Relaxed structures: Rb2NaZrOF5

In Rb2NaZrOF5, every Na atom was replaced by Li, K or Ag. Each began in the structure of Rb2NaZrOF5, and the atoms and the lattice relaxed within its symmetry.

Rb2NaZrOF5 (I4mm), relaxed in PBEsol (our DFT code):
{"group": "I4mm", "cell": {"a": 6.132, "c": 8.781}, "sites": [["F", "2a", 0, 0, 0.5096], ["F", "8c", 0.2363, 0.2363, 0.7374], ["Na", "2a", 0, 0, 0.2379], ["O", "2a", 0, 0, 0.9731], ["Rb", "4b", 0, 0.5, 0.0007], ["Zr", "2a", 0, 0, 0.7615]]}

Rb2NaZrOF5 (I4mm), relaxed in optPBE-vdW (VASP):
{"group": "I4mm", "cell": {"a": 6.207, "c": 8.855}, "sites": [["F", "2a", 0, 0, 0.508], ["F", "8c", 0.237, 0.237, 0.7383], ["Na", "2a", 0, 0, 0.2388], ["O", "2a", 0, 0, 0.9731], ["Rb", "4b", 0, 0.5, 0.4989], ["Zr", "2a", 0, 0, 0.762]]}

Rb2NaZrOF5 (I4mm), relaxed in LDA (Quantum ESPRESSO):
{"group": "I4mm", "cell": {"a": 5.992, "c": 8.576}, "sites": [["F", "2a", 0, 0, 0.5066], ["F", "8c", 0.2393, 0.2393, 0.7367], ["Na", "2a", 0, 0, 0.2404], ["O", "2a", 0, 0, 0.9768], ["Rb", "4b", 0, 0.5, 0.0005], ["Zr", "2a", 0, 0, 0.761]]}

Rb2NaZrOF5 (I4mm), relaxed in r2SCAN+D3(BJ)-ATM (our DFT code):
{"group": "I4mm", "cell": {"a": 6.108, "c": 8.723}, "sites": [["F", "2a", 0, 0, 0.5077], ["F", "8c", 0.2379, 0.2379, 0.7378], ["Na", "2a", 0, 0, 0.2392], ["O", "2a", 0, 0, 0.9743], ["Rb", "4b", 0, 0.5, 0.4993], ["Zr", "2a", 0, 0, 0.7618]]}

Rb2NaZrOF5 (I4mm), relaxed in HSE06 (VASP):
{"group": "I4mm", "cell": {"a": 6.187, "c": 8.852}, "sites": [["F", "2a", 0, 0, 0.5114], ["F", "8c", 0.2351, 0.2351, 0.738], ["Na", "2a", 0, 0, 0.2365], ["O", "2a", 0, 0, 0.9709], ["Rb", "4b", 0, 0.5, 0.0001], ["Zr", "2a", 0, 0, 0.7619]]}

Rb2NaZrOF5 (I4mm), relaxed in sX-LDA (VASP):
{"group": "I4mm", "cell": {"a": 5.974, "c": 8.552}, "sites": [["F", "2a", 0, 0, 0.5078], ["F", "8c", 0.2392, 0.2392, 0.737], ["Na", "2a", 0, 0, 0.2393], ["O", "2a", 0, 0, 0.976], ["Rb", "4b", 0, 0.5, 0.0003], ["Zr", "2a", 0, 0, 0.7611]]}

Rb2NaZrOF5 (I4mm), relaxed in AM05 (SIESTA):
{"group": "I4mm", "cell": {"a": 6.216, "c": 8.883}, "sites": [["F", "2a", 0, 0, 0.5111], ["F", "8c", 0.2342, 0.2342, 0.7376], ["Na", "2a", 0, 0, 0.2382], ["O", "2a", 0, 0, 0.971], ["Rb", "4b", 0, 0.5, 0.0004], ["Zr", "2a", 0, 0, 0.7614]]}

Rb2LiZrOF5 (I4mm), relaxed in PBEsol (our DFT code):
{"group": "I4mm", "cell": {"a": 5.833, "c": 8.944}, "sites": [["F", "2a", 0, 0, 0.5256], ["F", "8c", 0.2491, 0.2491, 0.7422], ["Li", "2a", 0, 0, 0.1989], ["O", "2a", 0, 0, 0.9762], ["Rb", "4b", 0, 0.5, 0.4991], ["Zr", "2a", 0, 0, 0.7653]]}

Rb2LiZrOF5 (I4mm), relaxed in optPBE-vdW (VASP):
{"group": "I4mm", "cell": {"a": 5.927, "c": 8.968}, "sites": [["F", "2a", 0, 0, 0.5219], ["F", "8c", 0.249, 0.249, 0.7426], ["Li", "2a", 0, 0, 0.2027], ["O", "2a", 0, 0, 0.9766], ["Rb", "4b", 0, 0.5, 0.498], ["Zr", "2a", 0, 0, 0.7654]]}

Rb2LiZrOF5 (I4mm), relaxed in r2SCAN+D3(BJ)-ATM (our DFT code):
{"group": "I4mm", "cell": {"a": 5.844, "c": 8.805}, "sites": [["F", "2a", 0, 0, 0.5199], ["F", "8c", 0.2495, 0.2495, 0.7421], ["Li", "2a", 0, 0, 0.2046], ["O", "2a", 0, 0, 0.9782], ["Rb", "4b", 0, 0.5, 0.4984], ["Zr", "2a", 0, 0, 0.765]]}

Rb2LiZrOF5 (I4mm), relaxed in HSE06 (VASP):
{"group": "I4mm", "cell": {"a": 5.885, "c": 9.063}, "sites": [["F", "2a", 0, 0, 0.5301], ["F", "8c", 0.2475, 0.2475, 0.7425], ["Li", "2a", 0, 0, 0.1943], ["O", "2a", 0, 0, 0.974], ["Rb", "4b", 0, 0.5, 0.499], ["Zr", "2a", 0, 0, 0.7664]]}

Rb2LiZrOF5 (I4mm), relaxed in AM05 (SIESTA):
{"group": "I4mm", "cell": {"a": 5.928, "c": 8.989}, "sites": [["F", "2a", 0, 0, 0.5253], ["F", "8c", 0.2461, 0.2461, 0.7422], ["Li", "2a", 0, 0, 0.2011], ["O", "2a", 0, 0, 0.9752], ["Rb", "4b", 0, 0.5, 0.4987], ["Zr", "2a", 0, 0, 0.765]]}

Rb2KZrOF5 (I4mm), unstable to distortion according to a learned potential, relaxed in r2SCAN (our DFT code):
{"group": "I4mm", "cell": {"a": 6.44, "c": 9.243}, "sites": [["F", "2a", 0, 0, 0.521], ["F", "8c", 0.2245, 0.2245, 0.7315], ["K", "2a", 0, 0, 0.2442], ["O", "2a", 0, 0, 0.9616], ["Rb", "4b", 0, 0.5, 0.01], ["Zr", "2a", 0, 0, 0.7602]]}

Rb2KZrOF5 (I4mm), unstable to distortion according to a learned potential, relaxed in PBEsol (our DFT code):
{"group": "I4mm", "cell": {"a": 6.423, "c": 9.24}, "sites": [["F", "2a", 0, 0, 0.5206], ["F", "8c", 0.2244, 0.2244, 0.7304], ["K", "2a", 0, 0, 0.2438], ["O", "2a", 0, 0, 0.9613], ["Rb", "4b", 0, 0.5, 0.013], ["Zr", "2a", 0, 0, 0.7595]]}

Rb2KZrOF5 (I4mm), unstable to distortion according to a learned potential, relaxed in optPBE-vdW (VASP):
{"group": "I4mm", "cell": {"a": 6.505, "c": 9.317}, "sites": [["F", "2a", 0, 0, 0.5205], ["F", "8c", 0.2248, 0.2248, 0.7335], ["K", "2a", 0, 0, 0.2438], ["O", "2a", 0, 0, 0.962], ["Rb", "4b", 0, 0.5, 0.0059], ["Zr", "2a", 0, 0, 0.7607]]}

Rb2KZrOF5 (I4mm), unstable to distortion according to a learned potential, relaxed in r2SCAN+D3(BJ)-ATM (our DFT code):
{"group": "I4mm", "cell": {"a": 6.414, "c": 9.203}, "sites": [["F", "2a", 0, 0, 0.5207], ["F", "8c", 0.2251, 0.2251, 0.7317], ["K", "2a", 0, 0, 0.2445], ["O", "2a", 0, 0, 0.9626], ["Rb", "4b", 0, 0.5, 0.009], ["Zr", "2a", 0, 0, 0.7604]]}

Rb2KZrOF5 (I4mm), unstable to distortion according to a learned potential, relaxed in HSE06 (VASP):
{"group": "I4mm", "cell": {"a": 6.494, "c": 9.318}, "sites": [["F", "2a", 0, 0, 0.5222], ["F", "8c", 0.2228, 0.2228, 0.7317], ["K", "2a", 0, 0, 0.2429], ["O", "2a", 0, 0, 0.9589], ["Rb", "4b", 0, 0.5, 0.0111], ["Zr", "2a", 0, 0, 0.7599]]}

Rb2KZrOF5 (I4mm), unstable to distortion according to a learned potential, relaxed in AM05 (SIESTA):
{"group": "I4mm", "cell": {"a": 6.496, "c": 9.327}, "sites": [["F", "2a", 0, 0, 0.5217], ["F", "8c", 0.2231, 0.2231, 0.732], ["K", "2a", 0, 0, 0.243], ["O", "2a", 0, 0, 0.9599], ["Rb", "4b", 0, 0.5, 0.0103], ["Zr", "2a", 0, 0, 0.7596]]}

Rb2AgZrOF5 (I4mm), unstable to distortion according to a learned potential, relaxed in PBEsol (our DFT code):
{"group": "I4mm", "cell": {"a": 6.578, "c": 8.344}, "sites": [["Ag", "2a", 0, 0, 0.2366], ["F", "2a", 0, 0, 0.4991], ["F", "8c", 0.2181, 0.2181, 0.7345], ["O", "2a", 0, 0, 0.9867], ["Rb", "4b", 0, 0.5, 0.0049], ["Zr", "2a", 0, 0, 0.7624]]}

Rb2AgZrOF5 (I4mm), unstable to distortion according to a learned potential, relaxed in optPBE-vdW (VASP):
{"group": "I4mm", "cell": {"a": 6.628, "c": 8.54}, "sites": [["Ag", "2a", 0, 0, 0.2361], ["F", "2a", 0, 0, 0.5027], ["F", "8c", 0.2198, 0.2198, 0.7366], ["O", "2a", 0, 0, 0.9834], ["Rb", "4b", 0, 0.5, 0.0006], ["Zr", "2a", 0, 0, 0.763]]}

Rb2AgZrOF5 (I4mm), unstable to distortion according to a learned potential, relaxed in LDA (Quantum ESPRESSO):
{"group": "I4mm", "cell": {"a": 6.371, "c": 8.267}, "sites": [["Ag", "2a", 0, 0, 0.2388], ["F", "2a", 0, 0, 0.501], ["F", "8c", 0.2231, 0.2231, 0.7337], ["O", "2a", 0, 0, 0.9876], ["Rb", "4b", 0, 0.5, 0.0042], ["Zr", "2a", 0, 0, 0.7622]]}

Rb2AgZrOF5 (I4mm), unstable to distortion according to a learned potential, relaxed in r2SCAN+D3(BJ)-ATM (our DFT code):
{"group": "I4mm", "cell": {"a": 6.469, "c": 8.494}, "sites": [["Ag", "2a", 0, 0, 0.2367], ["F", "2a", 0, 0, 0.5043], ["F", "8c", 0.2227, 0.2227, 0.7361], ["O", "2a", 0, 0, 0.9823], ["Rb", "4b", 0, 0.5, 0.0013], ["Zr", "2a", 0, 0, 0.7627]]}

Rb2AgZrOF5 (I4mm), unstable to distortion according to a learned potential, relaxed in HSE06 (VASP):
{"group": "I4mm", "cell": {"a": 6.614, "c": 8.51}, "sites": [["Ag", "2a", 0, 0, 0.2348], ["F", "2a", 0, 0, 0.5036], ["F", "8c", 0.218, 0.218, 0.7359], ["O", "2a", 0, 0, 0.9812], ["Rb", "4b", 0, 0.5, 0.0036], ["Zr", "2a", 0, 0, 0.7624]]}

Rb2AgZrOF5 (I4mm), unstable to distortion according to a learned potential, relaxed in sX-LDA (VASP):
{"group": "I4mm", "cell": {"a": 6.262, "c": 8.516}, "sites": [["Ag", "2a", 0, 0, 0.2365], ["F", "2a", 0, 0, 0.5094], ["F", "8c", 0.2267, 0.2267, 0.7348], ["O", "2a", 0, 0, 0.9782], ["Rb", "4b", 0, 0.5, 0.0041], ["Zr", "2a", 0, 0, 0.7613]]}

Rb2AgZrOF5 (I4mm), unstable to distortion according to a learned potential, relaxed in AM05 (SIESTA):
{"group": "I4mm", "cell": {"a": 6.646, "c": 8.433}, "sites": [["Ag", "2a", 0, 0, 0.2355], ["F", "2a", 0, 0, 0.5003], ["F", "8c", 0.217, 0.217, 0.7356], ["O", "2a", 0, 0, 0.9848], ["Rb", "4b", 0, 0.5, 0.0038], ["Zr", "2a", 0, 0, 0.7625]]}

Rb2AgZrOF5 (I4mm), held on the lattice of Rb2NaZrOF5, relaxed in r2SCAN (our DFT code):
{"group": "I4mm", "cell": {"a": 6.133, "c": 8.763}, "sites": [["Ag", "2a", 0, 0, 0.2343], ["F", "2a", 0, 0, 0.513], ["F", "8c", 0.2319, 0.2319, 0.7367], ["O", "2a", 0, 0, 0.9758], ["Rb", "4b", 0, 0.5, 0.4998], ["Zr", "2a", 0, 0, 0.7633]]}

Rb2AgZrOF5 (I4mm), held on the lattice of Rb2NaZrOF5, relaxed in PBEsol (our DFT code):
{"group": "I4mm", "cell": {"a": 6.132, "c": 8.781}, "sites": [["Ag", "2a", 0, 0, 0.2272], ["F", "2a", 0, 0, 0.5134], ["F", "8c", 0.2319, 0.2319, 0.7388], ["O", "2a", 0, 0, 0.9751], ["Rb", "4b", 0, 0.5, 0.4998], ["Zr", "2a", 0, 0, 0.7624]]}

Rb2AgZrOF5 (I4mm), held on the lattice of Rb2NaZrOF5, relaxed in optPBE-vdW (VASP):
{"group": "I4mm", "cell": {"a": 6.207, "c": 8.856}, "sites": [["Ag", "2a", 0, 0, 0.232], ["F", "2a", 0, 0, 0.5131], ["F", "8c", 0.2315, 0.2315, 0.7381], ["O", "2a", 0, 0, 0.9752], ["Rb", "4b", 0, 0.5, 0.4986], ["Zr", "2a", 0, 0, 0.7633]]}

Rb2AgZrOF5 (I4mm), held on the lattice of Rb2NaZrOF5, relaxed in r2SCAN+D3(BJ)-ATM (our DFT code):
{"group": "I4mm", "cell": {"a": 6.109, "c": 8.722}, "sites": [["Ag", "2a", 0, 0, 0.2359], ["F", "2a", 0, 0, 0.5126], ["F", "8c", 0.2323, 0.2323, 0.7362], ["O", "2a", 0, 0, 0.9768], ["Rb", "4b", 0, 0.5, 0.4995], ["Zr", "2a", 0, 0, 0.7635]]}

Rb2AgZrOF5 (I4mm), held on the lattice of Rb2NaZrOF5, relaxed in HSE06 (VASP):
{"group": "I4mm", "cell": {"a": 6.188, "c": 8.856}, "sites": [["Ag", "2a", 0, 0, 0.2281], ["F", "2a", 0, 0, 0.5158], ["F", "8c", 0.2306, 0.2306, 0.7387], ["O", "2a", 0, 0, 0.9725], ["Rb", "4b", 0, 0.5, 0.4995], ["Zr", "2a", 0, 0, 0.7627]]}

Rb2AgZrOF5 (I4mm), held on the lattice of Rb2NaZrOF5, relaxed in AM05 (SIESTA):
{"group": "I4mm", "cell": {"a": 6.216, "c": 8.884}, "sites": [["Ag", "2a", 0, 0, 0.2246], ["F", "2a", 0, 0, 0.5155], ["F", "8c", 0.2304, 0.2304, 0.7398], ["O", "2a", 0, 0, 0.9731], ["Rb", "4b", 0, 0.5, 0.4991], ["Zr", "2a", 0, 0, 0.7623]]}
